Relaxed structures from a DFT study of Ga on W's site in WSe2 (P63/mmc)

They can include metastable forms and reference structures, such as a clean host or a free molecule. Learned potentials proposed many of the starting structures, and made any amorphous part.

A periodic cell (GaSe36W17, charge -1), relaxed in r2SCAN+rVV10:
54
Lattice="9.9001 0 0 4.95 8.5737 0 0 0 13.1509" pbc="T T T"
Se 8.301 6.67 1.54
Se 4.941 0.942 1.613
Se 3.304 3.834 1.631
Se 6.607 3.828 1.626
Se 4.961 6.727 1.649
Se 11.521 6.661 1.556
Se 1.718 0.882 1.652
Se 8.186 0.904 1.663
Se 9.882 3.867 1.663
W 3.362 1.935 3.283
W 6.513 1.921 3.284
Ga 9.945 1.922 3.291
W 4.958 4.796 3.284
W 8.206 4.882 3.284
W 11.58 4.854 3.284
W 6.741 7.513 3.284
W 13.084 7.528 3.283
W 9.896 7.576 3.283
Se 1.724 0.878 4.919
Se 8.183 0.901 4.908
Se 3.303 3.832 4.938
Se 6.608 3.826 4.94
Se 9.884 3.872 4.912
Se 4.961 6.727 4.919
Se 4.941 0.94 4.953
Se 8.303 6.671 5.028
Se 11.521 6.661 5.011
Se 3.296 1.904 8.196
Se 6.598 1.903 8.195
Se 9.898 1.903 8.196
Se 4.947 4.763 8.198
Se 8.248 4.76 8.197
Se 11.546 4.759 8.195
Se 6.597 7.621 8.198
Se 9.899 7.623 8.203
Se 13.197 7.621 8.196
W 1.655 0.957 9.86
W 4.954 0.963 9.861
W 8.253 0.957 9.859
W 3.302 3.814 9.86
W 6.604 3.813 9.859
W 9.904 3.814 9.859
W 4.954 6.674 9.86
W 8.252 6.671 9.86
W 11.558 6.67 9.859
Se 3.295 1.904 11.525
Se 6.6 1.903 11.524
Se 9.898 1.903 11.523
Se 4.947 4.761 11.521
Se 8.248 4.758 11.521
Se 11.546 4.759 11.522
Se 6.598 7.621 11.522
Se 9.9 7.62 11.517
Se 13.197 7.622 11.524

A periodic cell (GaSe36W17, charge -1, atomic moments summing to 1.7 μB), relaxed in r2SCAN+rVV10:
54
Lattice="9.9001 0 0 4.95 8.5737 0 0 0 13.1509" pbc="T T T"
Se 4.965 0.929 1.554
Se 6.612 3.812 1.641
Se 9.886 3.903 1.649
Se 4.955 6.673 1.639
Se 8.284 6.694 1.563
Se 11.535 6.702 1.558
Se 1.712 0.899 1.652
Se 8.213 0.931 1.667
Se 3.267 3.793 1.657
W 3.417 1.844 3.285
W 6.487 1.878 3.284
Ga 9.949 1.949 3.287
W 4.941 4.755 3.284
W 8.211 4.883 3.284
W 11.557 4.897 3.284
W 6.676 7.526 3.285
W 13.128 7.535 3.285
W 9.908 7.63 3.284
Se 1.714 0.898 4.918
Se 8.213 0.929 4.903
Se 3.266 3.794 4.912
Se 6.613 3.812 4.927
Se 9.886 3.903 4.921
Se 4.955 6.673 4.932
Se 4.967 0.928 5.015
Se 8.284 6.693 5.005
Se 11.535 6.7 5.011
Se 3.296 1.903 8.196
Se 6.6 1.902 8.196
Se 9.898 1.904 8.196
Se 4.946 4.761 8.197
Se 8.248 4.76 8.197
Se 11.547 4.76 8.195
Se 6.596 7.62 8.197
Se 9.898 7.622 8.203
Se 13.199 7.622 8.195
W 1.654 0.956 9.859
W 4.954 0.961 9.86
W 8.255 0.957 9.859
W 3.302 3.813 9.859
W 6.603 3.813 9.859
W 9.904 3.815 9.859
W 4.953 6.672 9.859
W 8.251 6.671 9.859
W 11.558 6.67 9.859
Se 3.295 1.903 11.524
Se 6.601 1.902 11.524
Se 9.898 1.903 11.523
Se 4.947 4.76 11.521
Se 8.247 4.759 11.521
Se 11.547 4.76 11.522
Se 6.596 7.62 11.522
Se 9.9 7.619 11.516
Se 13.198 7.622 11.523

A periodic cell (GaSe36W17, charge +1), relaxed in r2SCAN+rVV10:
54
Lattice="9.9001 0 0 4.95 8.5737 0 0 0 13.1509" pbc="T T T"
Se 8.299 6.698 1.524
Se 4.974 0.929 1.556
Se 6.633 3.808 1.648
Se 4.961 6.691 1.641
Se 11.542 6.709 1.552
Se 1.737 0.887 1.651
Se 8.225 0.934 1.667
Se 3.266 3.792 1.661
Se 9.893 3.925 1.653
W 3.444 1.841 3.289
W 6.497 1.87 3.29
Ga 9.961 1.949 3.289
W 4.956 4.766 3.289
W 8.196 4.936 3.291
W 11.574 4.929 3.286
W 6.713 7.488 3.285
W 13.125 7.538 3.293
W 9.911 7.629 3.289
Se 1.734 0.89 4.921
Se 8.221 0.93 4.919
Se 3.264 3.791 4.915
Se 6.631 3.808 4.933
Se 9.89 3.923 4.922
Se 4.965 6.691 4.936
Se 4.974 0.928 5.023
Se 11.538 6.702 5.027
Se 8.296 6.701 5.052
Se 3.31 1.912 8.198
Se 6.612 1.911 8.198
Se 9.912 1.912 8.196
Se 4.959 4.768 8.198
Se 8.26 4.767 8.2
Se 11.562 4.768 8.198
Se 6.608 7.628 8.202
Se 9.912 7.63 8.207
Se 13.212 7.628 8.199
W 1.665 0.964 9.862
W 4.966 0.969 9.861
W 8.268 0.965 9.861
W 3.315 3.821 9.861
W 6.614 3.82 9.86
W 9.916 3.82 9.86
W 4.964 6.677 9.861
W 8.263 6.678 9.861
W 11.57 6.676 9.86
Se 3.31 1.912 11.524
Se 6.613 1.911 11.523
Se 9.911 1.912 11.525
Se 4.96 4.767 11.524
Se 8.26 4.766 11.52
Se 11.561 4.768 11.523
Se 6.609 7.627 11.522
Se 9.914 7.627 11.515
Se 13.212 7.628 11.523

A periodic cell (GaSe36W17, atomic moments summing to 0.8 μB), relaxed in r2SCAN+rVV10:
54
Lattice="9.9001 0 0 4.95 8.5737 0 0 0 13.1509" pbc="T T T"
Se 8.291 6.69 1.526
Se 1.723 0.878 1.649
Se 4.953 0.931 1.575
Se 6.618 3.809 1.635
Se 4.955 6.696 1.634
Se 11.526 6.687 1.566
Se 8.204 0.922 1.663
Se 3.281 3.804 1.651
Se 9.874 3.908 1.652
W 3.399 1.87 3.285
W 6.498 1.886 3.285
Ga 9.961 1.949 3.289
W 4.959 4.776 3.284
W 8.187 4.918 3.285
W 11.565 4.879 3.284
W 6.707 7.485 3.283
W 13.121 7.537 3.283
W 9.89 7.614 3.284
Se 1.725 0.875 4.921
Se 8.203 0.922 4.906
Se 3.281 3.805 4.918
Se 6.617 3.809 4.934
Se 9.875 3.911 4.921
Se 4.955 6.696 4.934
Se 4.954 0.93 4.994
Se 8.291 6.69 5.042
Se 11.527 6.687 5.002
Se 3.296 1.904 8.198
Se 6.598 1.903 8.198
Se 9.898 1.903 8.197
Se 4.946 4.761 8.199
Se 8.247 4.759 8.199
Se 11.547 4.76 8.197
Se 6.595 7.62 8.2
Se 9.898 7.622 8.205
Se 13.198 7.621 8.198
W 1.654 0.957 9.86
W 4.954 0.962 9.86
W 8.255 0.957 9.859
W 3.302 3.813 9.859
W 6.603 3.813 9.859
W 9.904 3.814 9.858
W 4.953 6.672 9.859
W 8.251 6.671 9.859
W 11.558 6.67 9.859
Se 3.296 1.903 11.522
Se 6.599 1.902 11.521
Se 9.898 1.903 11.521
Se 4.946 4.76 11.52
Se 8.247 4.758 11.518
Se 11.547 4.76 11.52
Se 6.596 7.62 11.52
Se 9.9 7.619 11.514
Se 13.197 7.621 11.521

A periodic cell (GaSe36W17, atomic moments summing to 2.6 μB), relaxed in r2SCAN+rVV10:
54
Lattice="9.9001 0 0 4.95 8.5737 0 0 0 13.1509" pbc="T T T"
Se 1.703 0.901 1.626
Se 4.973 0.941 1.58
Se 3.274 3.8 1.644
Se 6.607 3.808 1.638
Se 9.878 3.882 1.636
Se 4.953 6.668 1.628
Se 8.275 6.686 1.581
Se 11.541 6.688 1.579
Se 8.238 0.934 1.652
W 3.381 1.856 3.278
W 6.52 1.883 3.293
Ga 9.957 1.949 3.288
W 4.943 4.758 3.284
W 8.228 4.858 3.288
W 11.546 4.862 3.288
W 6.665 7.553 3.281
W 9.912 7.632 3.284
W 13.143 7.56 3.278
Se 1.69 0.9 4.931
Se 8.227 0.945 4.921
Se 3.274 3.796 4.923
Se 6.605 3.814 4.939
Se 9.883 3.892 4.945
Se 4.949 6.672 4.934
Se 4.955 0.94 4.99
Se 8.274 6.689 4.988
Se 11.548 6.699 4.989
Se 3.298 1.903 8.197
Se 6.599 1.902 8.196
Se 9.899 1.904 8.195
Se 4.946 4.761 8.197
Se 8.248 4.761 8.197
Se 11.548 4.761 8.196
Se 6.596 7.619 8.198
Se 9.898 7.621 8.202
Se 13.2 7.621 8.197
W 1.653 0.955 9.86
W 4.953 0.959 9.86
W 8.254 0.956 9.859
W 3.301 3.812 9.859
W 6.602 3.812 9.858
W 9.902 3.814 9.859
W 4.952 6.671 9.861
W 8.25 6.67 9.859
W 11.556 6.67 9.859
Se 3.296 1.903 11.524
Se 6.601 1.904 11.522
Se 9.898 1.904 11.523
Se 4.947 4.76 11.521
Se 8.247 4.76 11.52
Se 11.548 4.761 11.521
Se 6.597 7.62 11.522
Se 9.899 7.619 11.517
Se 13.198 7.622 11.523

A periodic cell (GaSe36W17, charge -3), relaxed in r2SCAN+rVV10:
54
Lattice="9.9001 0 0 4.95 8.5737 0 0 0 13.1509" pbc="T T T"
Se 4.967 0.934 1.547
Se 6.605 3.821 1.634
Se 9.888 3.895 1.648
Se 4.96 6.661 1.638
Se 8.278 6.694 1.589
Se 11.542 6.703 1.558
Se 1.697 0.909 1.66
Se 8.22 0.936 1.676
Se 3.27 3.795 1.653
W 3.414 1.845 3.286
W 6.478 1.89 3.282
Ga 9.946 1.946 3.285
W 4.941 4.755 3.285
W 8.226 4.861 3.281
W 11.551 4.89 3.283
W 6.661 7.546 3.289
W 13.136 7.522 3.288
W 9.914 7.636 3.285
Se 1.705 0.904 4.917
Se 8.222 0.931 4.894
Se 3.269 3.797 4.916
Se 6.608 3.821 4.928
Se 9.888 3.886 4.914
Se 4.959 6.658 4.94
Se 4.97 0.934 5.021
Se 8.28 6.692 4.98
Se 11.54 6.7 5.013
Se 3.297 1.902 8.189
Se 6.603 1.899 8.189
Se 9.899 1.906 8.194
Se 4.948 4.76 8.19
Se 8.247 4.76 8.192
Se 11.547 4.76 8.19
Se 6.595 7.617 8.19
Se 9.9 7.621 8.197
Se 13.198 7.623 8.187
W 1.657 0.952 9.857
W 4.954 0.963 9.859
W 8.253 0.955 9.859
W 3.301 3.811 9.859
W 6.603 3.809 9.859
W 9.903 3.82 9.861
W 4.95 6.673 9.859
W 8.249 6.67 9.859
W 11.56 6.669 9.859
Se 3.295 1.902 11.53
Se 6.602 1.901 11.532
Se 9.9 1.904 11.524
Se 4.947 4.761 11.528
Se 8.244 4.761 11.527
Se 11.548 4.761 11.529
Se 6.596 7.621 11.528
Se 9.9 7.621 11.522
Se 13.198 7.625 11.53

A periodic cell (GaSe36W17, charge -2, atomic moments summing to 0.8 μB), relaxed in r2SCAN+rVV10:
54
Lattice="9.9001 0 0 4.95 8.5737 0 0 0 13.1509" pbc="T T T"
Se 4.955 0.937 1.586
Se 3.288 3.814 1.638
Se 6.6 3.826 1.629
Se 4.959 6.697 1.649
Se 8.29 6.677 1.564
Se 11.53 6.677 1.56
Se 1.712 0.896 1.652
Se 8.209 0.927 1.674
Se 9.881 3.876 1.655
W 3.386 1.895 3.285
W 6.499 1.911 3.284
Ga 9.963 1.946 3.289
W 4.946 4.772 3.284
W 8.207 4.866 3.283
W 11.569 4.863 3.284
W 6.71 7.535 3.286
W 13.103 7.533 3.285
W 9.903 7.599 3.284
Se 1.717 0.892 4.921
Se 8.209 0.925 4.895
Se 3.288 3.815 4.931
Se 6.601 3.826 4.937
Se 9.882 3.875 4.915
Se 4.959 6.695 4.923
Se 4.957 0.936 4.983
Se 8.291 6.676 5.004
Se 11.53 6.676 5.009
Se 3.296 1.903 8.193
Se 6.6 1.901 8.192
Se 9.898 1.904 8.194
Se 4.947 4.762 8.194
Se 8.248 4.759 8.194
Se 11.546 4.759 8.192
Se 6.596 7.62 8.194
Se 9.899 7.622 8.2
Se 13.198 7.623 8.191
W 1.655 0.955 9.858
W 4.954 0.962 9.86
W 8.253 0.956 9.859
W 3.301 3.813 9.859
W 6.603 3.812 9.859
W 9.903 3.816 9.86
W 4.952 6.673 9.859
W 8.251 6.67 9.859
W 11.558 6.669 9.859
Se 3.295 1.903 11.527
Se 6.601 1.901 11.527
Se 9.898 1.903 11.524
Se 4.947 4.761 11.524
Se 8.246 4.759 11.524
Se 11.547 4.76 11.525
Se 6.597 7.621 11.525
Se 9.899 7.619 11.519
Se 13.197 7.623 11.526

A periodic cell (GaSe36W17, atomic moments summing to 0.8 μB), relaxed in r2SCAN+rVV10:
54
Lattice="9.9001 0 0 4.95 8.5737 0 0 0 13.1509" pbc="T T T"
Se 8.136 0.82 1.502
Se 4.894 0.867 1.544
Se 8.281 6.633 1.507
Se 11.499 6.576 1.543
Se 6.631 3.762 1.595
Se 4.98 6.618 1.593
Se 1.634 0.839 1.733
Se 3.271 3.732 1.651
Se 9.853 3.778 1.718
W 6.521 1.81 3.177
W 13.14 7.497 3.175
W 3.401 1.809 3.308
W 4.967 4.708 3.254
W 11.572 4.81 3.304
W 8.192 4.882 3.287
W 6.719 7.413 3.294
W 9.886 7.555 3.261
Ga 10.225 2.039 3.531
Se 8.305 0.915 4.734
Se 6.632 3.715 4.882
Se 3.315 3.758 4.931
Se 4.936 6.637 4.889
Se 1.811 0.763 5.031
Se 5.024 0.88 4.953
Se 9.873 3.952 5.024
Se 11.579 6.678 4.952
Se 8.308 6.638 5.053
Se 3.298 1.905 8.191
Se 6.598 1.902 8.192
Se 9.894 1.902 8.187
Se 4.945 4.761 8.19
Se 8.242 4.76 8.195
Se 11.548 4.762 8.19
Se 6.592 7.616 8.196
Se 9.897 7.622 8.198
Se 13.197 7.622 8.19
W 1.649 0.956 9.851
W 4.95 0.959 9.855
W 8.251 0.955 9.857
W 3.3 3.812 9.854
W 6.598 3.811 9.855
W 9.901 3.811 9.85
W 4.947 6.669 9.854
W 8.248 6.67 9.855
W 11.555 6.668 9.854
Se 3.291 1.903 11.517
Se 6.596 1.902 11.519
Se 9.897 1.904 11.518
Se 4.943 4.759 11.517
Se 8.247 4.758 11.513
Se 11.545 4.757 11.515
Se 6.593 7.622 11.515
Se 9.899 7.618 11.51
Se 13.196 7.617 11.517

A periodic cell (GaSe36W17, charge -3), relaxed in r2SCAN+rVV10:
54
Lattice="9.9001 0 0 4.95 8.5737 0 0 0 13.1509" pbc="T T T"
Se 4.943 0.928 1.548
Se 8.203 0.922 1.62
Se 6.603 3.821 1.63
Se 4.964 6.651 1.631
Se 8.273 6.681 1.593
Se 11.53 6.672 1.558
Se 1.666 0.905 1.688
Se 3.269 3.789 1.652
Se 9.873 3.85 1.688
W 3.405 1.849 3.298
W 6.484 1.884 3.255
W 4.943 4.75 3.286
W 8.222 4.856 3.295
W 11.556 4.87 3.297
W 6.662 7.537 3.298
W 13.139 7.524 3.258
W 9.91 7.626 3.284
Ga 10.04 1.978 3.369
Se 8.266 0.954 4.825
Se 3.278 3.795 4.935
Se 6.602 3.802 4.926
Se 4.946 6.657 4.934
Se 1.728 0.879 4.965
Se 4.984 0.933 5.01
Se 9.881 3.909 4.966
Se 8.281 6.687 4.99
Se 11.554 6.705 5.003
Se 3.284 1.889 8.206
Se 6.588 1.885 8.206
Se 9.883 1.89 8.207
Se 4.934 4.746 8.205
Se 8.231 4.746 8.208
Se 11.534 4.747 8.206
Se 6.58 7.602 8.207
Se 9.886 7.606 8.213
Se 13.184 7.609 8.204
W 1.639 0.937 9.872
W 4.939 0.947 9.877
W 8.236 0.939 9.878
W 3.285 3.797 9.876
W 6.586 3.793 9.876
W 9.887 3.803 9.875
W 4.933 6.657 9.876
W 8.233 6.655 9.875
W 11.544 6.653 9.877
Se 3.28 1.889 11.546
Se 9.885 1.89 11.543
Se 4.933 4.747 11.547
Se 8.23 4.747 11.543
Se 11.533 4.745 11.546
Se 6.582 7.607 11.544
Se 9.885 7.606 11.539
Se 13.183 7.61 11.55
Se 6.587 1.887 11.552

A periodic cell (GaSe36W17, charge -3), relaxed in r2SCAN+rVV10:
54
Lattice="9.9001 0 0 4.95 8.5737 0 0 0 13.1509" pbc="T T T"
Se 4.932 1.018 1.547
Se 8.182 0.992 1.543
Se 6.614 3.912 1.623
Se 4.979 6.735 1.625
Se 11.532 6.742 1.557
Se 8.282 6.769 1.591
Se 1.655 0.978 1.698
Se 3.276 3.873 1.652
Se 9.861 3.931 1.693
W 6.509 1.967 3.22
W 13.154 7.624 3.225
W 3.4 1.94 3.308
W 4.951 4.835 3.282
W 8.229 4.948 3.3
W 11.561 4.942 3.307
W 6.677 7.621 3.304
W 9.917 7.713 3.278
Ga 10.219 2.167 3.41
Se 8.349 1.083 4.725
Se 3.295 3.886 4.947
Se 6.611 3.877 4.913
Se 4.945 6.749 4.92
Se 1.766 0.937 5.012
Se 5.014 1.026 4.993
Se 9.879 4.036 5.012
Se 8.298 6.777 4.994
Se 11.578 6.808 4.985
Se 3.304 1.899 8.202
Se 6.608 1.893 8.198
Se 9.9 1.899 8.2
Se 4.953 4.756 8.2
Se 8.248 4.755 8.204
Se 11.553 4.757 8.201
Se 6.598 7.612 8.202
Se 9.906 7.616 8.207
Se 13.202 7.619 8.198
W 1.657 0.947 9.866
W 8.254 0.949 9.874
W 4.96 0.955 9.872
W 3.304 3.809 9.871
W 6.604 3.799 9.87
W 9.906 3.811 9.869
W 4.951 6.667 9.871
W 8.252 6.666 9.869
W 11.562 6.663 9.872
Se 3.298 1.898 11.539
Se 6.606 1.895 11.55
Se 9.904 1.899 11.538
Se 4.952 4.756 11.541
Se 8.249 4.756 11.536
Se 11.551 4.755 11.54
Se 6.6 7.617 11.537
Se 9.903 7.615 11.534
Se 13.201 7.62 11.546

A periodic cell (GaSe76W37, charge -1, atomic moments summing to 1.7 μB), relaxed in r2SCAN+rVV10:
114
Lattice="-11.5501 -8.5737 0 -13.2001 5.7158 0 -6.6001 0 -13.1509" pbc="T T T"
Se -26.359 -1.941 -11.561
Se -16.501 -1.836 -11.564
Se -16.475 3.786 -11.555
Se -16.451 -7.67 -11.493
Se -24.741 -4.776 -11.523
Se -21.438 -4.782 -11.513
Se -14.893 -4.786 -11.496
Se -18.15 -4.665 -11.493
Se -23.094 -1.914 -11.526
Se -13.224 -1.922 -11.525
Se -9.952 -1.946 -11.545
Se -19.811 -1.848 -11.548
Se -24.779 0.93 -11.529
Se -11.595 0.924 -11.548
Se -8.307 0.898 -11.488
Se -21.475 0.957 -11.528
Se -18.161 0.974 -11.52
Se -14.855 0.956 -11.53
Se -19.814 3.803 -11.525
Ga -18.132 -6.654 -9.862
W -14.737 -6.733 -9.863
W -26.399 -3.823 -9.863
W -23.095 -3.82 -9.863
W -13.22 -3.827 -9.863
W -19.846 -3.699 -9.863
W -16.498 -3.664 -9.863
W -8.315 -1.052 -9.863
W -24.753 -0.977 -9.863
W -11.577 -0.97 -9.863
W -21.454 -0.938 -9.863
W -18.149 -0.935 -9.863
W -14.866 -0.942 -9.863
W -23.144 1.889 -9.863
W -19.825 1.913 -9.863
W -16.487 1.918 -9.863
W -13.206 1.888 -9.863
W -9.998 1.867 -9.863
W -18.109 4.649 -9.864
Se -16.45 -7.671 -8.233
Se -21.438 -4.782 -8.213
Se -14.893 -4.786 -8.23
Se -11.578 -4.785 -8.197
Se -18.15 -4.666 -8.233
Se -26.359 -1.941 -8.165
Se -23.094 -1.914 -8.2
Se -13.223 -1.922 -8.201
Se -9.951 -1.946 -8.182
Se -19.811 -1.849 -8.178
Se -16.502 -1.836 -8.162
Se -11.594 0.924 -8.178
Se -8.306 0.899 -8.238
Se -21.475 0.957 -8.198
Se -18.161 0.974 -8.206
Se -14.854 0.956 -8.196
Se -19.814 3.803 -8.202
Se -16.475 3.786 -8.171
Se -13.191 3.798 -8.203
Se -18.148 -6.668 -4.959
Se -14.848 -6.669 -4.952
Se -19.8 -3.81 -4.954
Se -16.498 -3.811 -4.955
Se -18.15 -0.952 -4.951
Se -11.55 -0.953 -4.951
Se -8.25 -0.952 -4.957
Se -4.949 -0.952 -4.954
Se -19.8 1.905 -4.953
Se -16.5 1.906 -4.95
Se -13.201 1.908 -4.95
Se -9.9 1.907 -4.956
Se -11.549 -6.668 -4.946
Se -23.1 -3.809 -4.95
Se -13.2 -3.812 -4.95
Se -9.9 -3.811 -4.949
Se -21.452 -0.953 -4.949
Se -14.848 -0.952 -4.95
Se -14.849 4.765 -4.947
W -13.2 -7.62 -3.283
W -21.45 -4.762 -3.288
W -18.148 -4.762 -3.292
W -14.849 -4.763 -3.287
W -11.549 -4.763 -3.283
W -8.249 -4.763 -3.287
W -23.099 -1.905 -3.283
W -19.8 -1.905 -3.288
W -16.499 -1.906 -3.289
W -13.199 -1.906 -3.286
W -9.898 -1.904 -3.289
W -6.6 -1.905 -3.29
W -18.15 0.954 -3.288
W -14.849 0.954 -3.286
W -11.549 0.954 -3.289
W -8.249 0.953 -3.293
W -4.949 0.954 -3.291
W -16.5 3.812 -3.286
W -13.199 3.812 -3.285
Se -14.851 -6.668 -1.621
Se -11.549 -6.668 -1.616
Se -23.099 -3.81 -1.619
Se -19.799 -3.811 -1.626
Se -16.5 -3.811 -1.624
Se -13.199 -3.811 -1.62
Se -9.899 -3.809 -1.621
Se -6.601 -3.81 -1.624
Se -21.449 -0.952 -1.62
Se -18.149 -0.952 -1.625
Se -14.85 -0.953 -1.624
Se -11.548 -0.951 -1.625
Se -8.248 -0.95 -1.627
Se -4.951 -0.951 -1.625
Se -16.5 1.906 -1.624
Se -13.199 1.906 -1.622
Se -9.898 1.905 -1.627
Se -6.6 1.906 -1.628
Se -14.85 4.764 -1.619

A periodic cell (GaSe76W37, charge -1, atomic moments summing to 1.8 μB), relaxed in r2SCAN+rVV10:
114
Lattice="-11.5501 -8.5737 0 -13.2001 5.7158 0 -6.6001 0 -13.1509" pbc="T T T"
Se -26.359 -1.94 -11.558
Se -19.815 -1.836 -11.558
Se -16.503 -1.84 -11.561
Se -11.601 0.919 -11.559
Se -16.457 -7.669 -11.491
Se -24.741 -4.776 -11.524
Se -21.427 -4.785 -11.5
Se -14.891 -4.789 -11.501
Se -18.159 -4.657 -11.493
Se -23.095 -1.913 -11.528
Se -13.221 -1.926 -11.523
Se -9.943 -1.937 -11.543
Se -24.775 0.931 -11.532
Se -8.31 0.906 -11.493
Se -21.477 0.962 -11.527
Se -18.157 0.97 -11.522
Se -14.851 0.953 -11.531
Se -19.813 3.791 -11.534
Se -16.479 3.785 -11.547
Ga -18.154 -6.676 -9.865
W -14.749 -6.733 -9.863
W -26.394 -3.823 -9.863
W -23.096 -3.817 -9.863
W -13.219 -3.833 -9.863
W -19.829 -3.668 -9.863
W -16.486 -3.67 -9.863
W -8.287 -1.061 -9.864
W -24.751 -0.975 -9.863
W -11.574 -0.962 -9.863
W -21.457 -0.936 -9.863
W -18.157 -0.934 -9.863
W -14.864 -0.943 -9.863
W -10.015 1.843 -9.863
W -23.144 1.895 -9.864
W -19.82 1.909 -9.864
W -16.484 1.91 -9.863
W -13.203 1.886 -9.863
W -18.132 4.655 -9.864
Se -16.458 -7.668 -8.236
Se -21.427 -4.785 -8.226
Se -14.891 -4.79 -8.226
Se -11.575 -4.785 -8.195
Se -18.159 -4.658 -8.234
Se -26.359 -1.94 -8.168
Se -23.095 -1.913 -8.198
Se -13.221 -1.927 -8.203
Se -9.942 -1.937 -8.184
Se -19.816 -1.836 -8.168
Se -16.503 -1.84 -8.165
Se -11.6 0.919 -8.167
Se -8.309 0.906 -8.235
Se -21.477 0.962 -8.2
Se -18.157 0.97 -8.205
Se -14.852 0.953 -8.194
Se -19.813 3.791 -8.193
Se -16.48 3.786 -8.18
Se -13.191 3.798 -8.201
Se -18.148 -6.668 -4.959
Se -14.847 -6.668 -4.953
Se -19.8 -3.809 -4.955
Se -16.498 -3.81 -4.955
Se -13.198 -3.812 -4.95
Se -18.15 -0.951 -4.951
Se -14.848 -0.952 -4.951
Se -11.549 -0.953 -4.951
Se -8.249 -0.953 -4.956
Se -4.949 -0.952 -4.955
Se -19.801 1.904 -4.952
Se -16.5 1.906 -4.951
Se -13.2 1.908 -4.95
Se -9.9 1.907 -4.956
Se -11.548 -6.667 -4.946
Se -23.1 -3.808 -4.949
Se -9.9 -3.812 -4.949
Se -21.452 -0.952 -4.948
Se -14.848 4.765 -4.948
W -13.199 -7.62 -3.283
W -21.45 -4.762 -3.288
W -18.149 -4.762 -3.292
W -14.849 -4.763 -3.287
W -11.549 -4.762 -3.282
W -8.25 -4.763 -3.285
W -23.099 -1.905 -3.282
W -19.8 -1.905 -3.287
W -16.499 -1.906 -3.288
W -13.199 -1.906 -3.286
W -9.898 -1.905 -3.288
W -6.599 -1.905 -3.289
W -18.15 0.954 -3.287
W -14.849 0.954 -3.287
W -11.549 0.954 -3.289
W -8.249 0.954 -3.293
W -4.948 0.954 -3.291
W -16.499 3.812 -3.287
W -13.199 3.812 -3.285
Se -14.851 -6.668 -1.621
Se -11.55 -6.668 -1.615
Se -23.099 -3.811 -1.619
Se -19.798 -3.811 -1.625
Se -16.5 -3.811 -1.625
Se -13.2 -3.81 -1.619
Se -9.899 -3.808 -1.619
Se -6.6 -3.809 -1.622
Se -21.448 -0.952 -1.618
Se -18.149 -0.952 -1.624
Se -14.85 -0.952 -1.624
Se -11.549 -0.951 -1.624
Se -4.95 -0.951 -1.625
Se -8.248 -0.95 -1.626
Se -16.5 1.906 -1.623
Se -13.199 1.905 -1.622
Se -9.898 1.905 -1.626
Se -6.599 1.907 -1.628
Se -14.85 4.764 -1.619

A periodic cell (GaSe76W37, charge +1), relaxed in r2SCAN+rVV10:
114
Lattice="-11.5501 -8.5737 0 -13.2001 5.7158 0 -6.6001 0 -13.1509" pbc="T T T"
Se -26.331 -1.94 -11.567
Se -16.493 -1.827 -11.572
Se -16.461 3.785 -11.559
Se -16.4 -7.671 -11.501
Se -24.734 -4.771 -11.526
Se -21.437 -4.768 -11.53
Se -14.9 -4.793 -11.491
Se -18.137 -4.652 -11.503
Se -23.085 -1.907 -11.524
Se -19.801 -1.858 -11.544
Se -13.216 -1.921 -11.531
Se -9.944 -1.941 -11.541
Se -24.769 0.943 -11.53
Se -11.583 0.935 -11.542
Se -8.296 0.914 -11.492
Se -21.463 0.959 -11.535
Se -18.163 0.977 -11.522
Se -14.849 0.956 -11.524
Se -19.801 3.828 -11.521
Ga -18.118 -6.652 -9.861
W -14.7 -6.744 -9.862
W -26.391 -3.816 -9.862
W -23.082 -3.82 -9.862
W -13.215 -3.819 -9.862
W -19.862 -3.718 -9.862
W -16.505 -3.644 -9.861
W -24.746 -0.962 -9.862
W -14.856 -0.956 -9.862
W -11.572 -0.966 -9.862
W -8.32 -1.019 -9.862
W -21.443 -0.934 -9.862
W -18.134 -0.933 -9.862
W -23.119 1.888 -9.862
W -19.824 1.924 -9.862
W -16.497 1.921 -9.862
W -13.198 1.901 -9.862
W -9.98 1.897 -9.862
W -18.083 4.649 -9.862
Se -16.401 -7.672 -8.224
Se -21.437 -4.768 -8.194
Se -14.899 -4.794 -8.232
Se -11.569 -4.773 -8.194
Se -18.137 -4.653 -8.221
Se -26.332 -1.939 -8.157
Se -23.085 -1.907 -8.2
Se -19.801 -1.858 -8.179
Se -13.216 -1.922 -8.193
Se -9.944 -1.941 -8.183
Se -16.493 -1.827 -8.151
Se -11.583 0.935 -8.182
Se -8.299 0.913 -8.23
Se -21.463 0.96 -8.19
Se -18.163 0.977 -8.202
Se -14.849 0.956 -8.2
Se -19.801 3.828 -8.203
Se -16.461 3.785 -8.164
Se -13.184 3.802 -8.198
Se -18.148 -6.668 -4.956
Se -19.8 -3.809 -4.952
Se -16.498 -3.809 -4.952
Se -8.25 -0.952 -4.952
Se -9.9 1.906 -4.953
Se -14.847 -6.669 -4.95
Se -11.549 -6.668 -4.944
Se -23.1 -3.809 -4.948
Se -13.2 -3.812 -4.949
Se -9.901 -3.811 -4.948
Se -21.451 -0.953 -4.948
Se -18.15 -0.952 -4.949
Se -14.848 -0.952 -4.948
Se -11.549 -0.952 -4.949
Se -4.949 -0.953 -4.95
Se -19.801 1.906 -4.949
Se -16.5 1.906 -4.948
Se -13.2 1.907 -4.949
Se -14.85 4.765 -4.945
W -13.2 -7.62 -3.282
W -21.45 -4.763 -3.288
W -18.149 -4.763 -3.29
W -14.849 -4.763 -3.286
W -11.55 -4.763 -3.282
W -8.25 -4.763 -3.285
W -23.099 -1.905 -3.282
W -19.8 -1.905 -3.287
W -16.499 -1.905 -3.287
W -13.2 -1.906 -3.286
W -9.899 -1.905 -3.287
W -6.601 -1.905 -3.286
W -18.151 0.954 -3.286
W -14.85 0.953 -3.286
W -11.549 0.954 -3.287
W -8.249 0.954 -3.29
W -4.949 0.953 -3.289
W -16.5 3.811 -3.285
W -13.199 3.811 -3.285
Se -14.851 -6.669 -1.621
Se -11.549 -6.668 -1.616
Se -23.098 -3.811 -1.622
Se -19.799 -3.811 -1.627
Se -16.5 -3.811 -1.625
Se -13.2 -3.81 -1.621
Se -9.899 -3.808 -1.621
Se -6.602 -3.811 -1.622
Se -21.448 -0.952 -1.621
Se -18.149 -0.952 -1.625
Se -14.85 -0.953 -1.623
Se -11.55 -0.952 -1.625
Se -4.95 -0.951 -1.624
Se -8.249 -0.95 -1.626
Se -16.5 1.905 -1.623
Se -13.199 1.906 -1.622
Se -9.899 1.905 -1.626
Se -6.599 1.907 -1.627
Se -14.85 4.763 -1.62
